Relaxed structures: CaMnF6

One point defect at a time was put into CaMnF6: F vacancy; Mn interstitial; Ar interstitial. The perfect cell has 24 atoms. Its lattice was held, and the atoms relaxed.

CaMnF6 (P312), spin-polarized, relaxed in BEEF-vdW (VASP):
{"group": "P312", "cell": {"a": 5.191, "c": 4.936}, "sites": [["Ca", "1a", 0, 0, 0], ["F", "6l", 0.0455, 0.3777, 0.282], ["Mn", "1d", "1/3", "2/3", 0.5]]}

A neutral F vacancy in CaMnF6 (P312), 24-atom cell, spin-polarized, relaxed in r2SCAN (our DFT code):
23
Lattice="5.0735 0 4.8446 -2.5368 4.3938 4.8446 -2.5368 -4.3938 4.8446" pbc="T T T"
F -1.584 2.468 3.167
F 1.102 -1.365 3.556
F -1.701 -0.259 3.559
Ca -2.07 3.975 4.704
Ca 0.102 0.186 4.907
F -0.929 2.017 6.014
F 1.935 -0.157 6.233
F 1.39 2.9 6.166
F 4.112 -1.424 6.282
F -0.983 -1.11 6.348
Mn -2.538 -1.436 7.231
Mn 2.602 -1.464 7.3
Mn -0.021 2.999 7.289
F 0.529 1.475 8.074
F -1.701 -2.68 8.292
F 1.084 -1.404 8.28
F 3.178 -2.799 8.395
F 0.945 3.987 8.435
F -2.306 -0.12 8.736
Ca -0.202 -0.017 9.591
F 1.615 -0.397 10.895
F -0.639 1.691 11.029
F -3.203 0.065 11.295

A neutral F vacancy in CaMnF6 (P312), 24-atom cell, spin-polarized, relaxed in PBEsol (our DFT code):
23
Lattice="5.0988 0 4.8165 -2.5494 4.4157 4.8165 -2.5494 -4.4157 4.8165" pbc="T T T"
F 0.766 1.576 3.385
F -1.53 2.649 3.356
F 1.129 -1.457 3.528
F -1.764 -0.182 3.486
Ca -2.348 4.175 4.631
Ca 0.042 0.032 4.839
F -1.081 -1.418 6.129
F 1.84 -2.664 6.162
F 4.061 -1.38 6.195
F 1.873 -0.119 6.183
F -0.75 1.694 6.193
F -0.787 4.233 6.233
Mn -2.517 -1.465 7.247
Mn 2.565 -1.413 7.238
Mn 0.008 2.959 7.246
F 1.069 -1.365 8.245
F 3.197 -2.739 8.317
F 0.766 1.679 8.264
F 0.813 4.211 8.281
F -1.987 -0.073 8.533
Ca -0.098 0.069 9.602
F 1.66 -0.381 10.921
F -1.108 -1.454 10.968

A neutral F vacancy in CaMnF6 (P312), 24-atom cell, spin-polarized, relaxed in BEEF-vdW (VASP):
23
Lattice="5.1907 0 4.9359 -2.5953 4.4953 4.9359 -2.5953 -4.4953 4.9359" pbc="T T T"
F 3.367 -0.17 3.53
F 0.771 1.592 3.484
F -1.532 2.762 3.462
F 1.129 -1.499 3.589
F -1.815 -0.176 3.563
Ca -2.463 4.26 4.757
Ca 0.03 0 4.961
F 1.841 -2.709 6.333
F -1.102 -1.535 6.251
F 1.903 -0.119 6.346
F 4.116 -1.434 6.358
F -0.748 1.699 6.357
F -0.821 4.287 6.352
Mn -2.529 -1.485 7.439
Mn 2.594 -1.444 7.427
Mn -0.004 3.016 7.414
F 3.251 -2.79 8.524
F 1.076 -1.405 8.46
F 0.798 1.755 8.487
F -1.908 -0.057 8.686
Ca -0.059 0.092 9.865
F 1.748 -0.37 11.195
F -1.123 -1.468 11.252

A neutral Mn interstitial in CaMnF6 (P312), 24-atom cell, spin-polarized, relaxed in r2SCAN (our DFT code):
{"group": "R32", "cell": {"a": 8.788, "c": 14.534}, "sites": [["Ca", "9e", 0, 0.3751, 0.5], ["F", "18f", 0.0775, 0.8664, 0.7322], ["F", "18f", 0.0904, 0.5737, 0.7495], ["F", "18f", 0.1103, 0.2214, 0.4201], ["Mn", "3b", 0, 0, 0.5], ["Mn", "9d", 0, 0.6553, 0]]}

A neutral Mn interstitial in CaMnF6 (P312), 24-atom cell, spin-polarized, relaxed in PBEsol (our DFT code):
{"group": "R32", "cell": {"a": 8.831, "c": 14.45}, "sites": [["Ca", "9d", 0, 0.3696, 0], ["F", "18f", 0.0745, 0.8597, 0.2372], ["F", "18f", 0.0866, 0.5655, 0.2464], ["F", "18f", 0.1075, 0.8899, 0.9196], ["Mn", "3a", 0, 0, 0], ["Mn", "9e", 0, 0.6572, 0.5]]}

A neutral Mn interstitial in CaMnF6 (P312), 24-atom cell, spin-polarized, relaxed in BEEF-vdW (VASP):
{"group": "R32", "cell": {"a": 8.991, "c": 14.808}, "sites": [["Ca", "9d", 0, 0.3707, 0], ["F", "18f", 0.0775, 0.8615, 0.2352], ["F", "18f", 0.0917, 0.5696, 0.2468], ["F", "18f", 0.1083, 0.8887, 0.92], ["Mn", "3a", 0, 0, 0], ["Mn", "9e", 0, 0.6597, 0.5]]}

A neutral Ar interstitial in CaMnF6 (P312), 24-atom cell, spin-polarized, relaxed in r2SCAN (our DFT code):
{"group": "R3", "cell": {"a": 8.788, "c": 14.534}, "sites": [["Ar", "3a", 0, 0, 0.3549], ["Ca", "9b", 0.0352, 0.3415, 0.6549], ["F", "9b", 0.0026, 0.8242, 0.9225], ["F", "9b", 0.0506, 0.5628, 0.912], ["F", "9b", 0.0973, 0.2092, 0.5335], ["F", "9b", 0.1335, 0.7938, 0.0774], ["F", "9b", 0.1674, 0.3813, 0.8012], ["F", "9b", 0.193, 0.75, 0.4112], ["Mn", "9b", 0.0202, 0.6778, 0.4973]]}

A neutral Ar interstitial in CaMnF6 (P312), 24-atom cell, spin-polarized, relaxed in PBEsol (our DFT code):
{"group": "R3", "cell": {"a": 8.831, "c": 14.45}, "sites": [["Ar", "3a", 0, 0, 0.0265], ["Ca", "9b", 0.0356, 0.3414, 0.3275], ["F", "9b", 0.0023, 0.8224, 0.595], ["F", "9b", 0.0514, 0.5614, 0.5843], ["F", "9b", 0.098, 0.2074, 0.2084], ["F", "9b", 0.1375, 0.7943, 0.7497], ["F", "9b", 0.171, 0.3813, 0.4714], ["F", "9b", 0.1929, 0.7547, 0.0844], ["Mn", "9b", 0.019, 0.6794, 0.1699]]}

A neutral Ar interstitial in CaMnF6 (P312), 24-atom cell, spin-polarized, relaxed in BEEF-vdW (VASP):
{"group": "R3", "cell": {"a": 8.991, "c": 14.808}, "sites": [["Ar", "3a", 0, 0, 0.0465], ["Ca", "9b", 0.0034, 0.3454, 0.9948], ["F", "9b", 0.0677, 0.8613, 0.5857], ["F", "9b", 0.084, 0.5822, 0.5824], ["F", "9b", 0.0998, 0.5608, 0.8891], ["F", "9b", 0.1418, 0.7897, 0.7553], ["F", "9b", 0.1817, 0.4046, 0.4535], ["F", "9b", 0.1896, 0.7457, 0.087], ["Mn", "9b", 0.0102, 0.688, 0.5029]]}
